Computed properties of K2FeRuO6 (R3m)

K2FeRuO6 was derived from KRuO3 (R-3m) by replacing 50% of the Ru by Fe in an ordered pattern.

Structure relaxed by r2SCAN in the program VASP. Relaxed separately: PBEsol (VASP).

Computing times, on virtual CPUs of a shared Intel Xeon server
Method | k-points | One run
r2SCAN (VASP) | 7×7×7 | 4 min on 8 CPUs
PBEsol (VASP) | 7×7×7 | 2.8 min on 6 CPUs
SCAN+rVV10 (VASP) | 7×7×7 | 10 min on 4 CPUs
rSCAN (VASP) | 7×7×7 | 6.6 min on 4 CPUs
HSE06 (VASP) | 6×6×6 | 90 min on 16 CPUs
One run is the wall time to compute the 10-atom cell from scratch, at fixed geometry with those k-points, plus any analysis of its bands, orbitals and charges, which differs between methods. HSE06 (VASP) takes its exact exchange from every second k-point along each axis.

A machine-learned potential finds that this structure, once disturbed, distorts and gains at least 18 meV per atom. r2SCAN tends to overstate a metal's moments. r2SCAN often misses the gap of magnetic compounds like this one. The spins were started parallel, and another order may lie lower.

The crystal is trigonal (R3m). Its primitive cell in JSON:
{"lattice_angstrom": [[2.6108, 1.5074, 5.7457], [-2.6108, 1.5074, 5.7457], [0.0, -3.0147, 5.7457]], "species": ["O", "O", "O", "O", "O", "O", "K", "K", "Fe", "Ru"], "fractional": [[0.43, 0.94, 0.43], [0.5651, 0.0698, 0.5651], [0.43, 0.43, 0.94], [0.5651, 0.5651, 0.0698], [0.94, 0.43, 0.43], [0.0698, 0.5651, 0.5651], [0.1262, 0.1262, 0.1262], [0.8738, 0.8738, 0.8738], [0.3338, 0.3338, 0.3338], [0.666, 0.666, 0.666]]}

Formation energy (eV/atom): r2SCAN gives −1.401, PBEsol gives −1.353
Spin moment per atom (μB): r2SCAN gives 0.18, PBEsol gives 0.13
Volume per atom (Å³): r2SCAN gives 13.57, PBEsol gives 13.38

It has no band gap in r2SCAN, and the states at the Fermi level are mainly Ru d, O p and Fe d. The machine-learned potential PET-OMat-S disagrees on the volume per atom, giving 14.85 Å³. PBEsol+DMFT in the program w2dynamics has no result, as its Monte Carlo chains stayed in different states.

At 0 K, the machine-learned potential PET-OMat-S finds it unstable, with imaginary vibration at the zone centre (down to 154i cm⁻¹).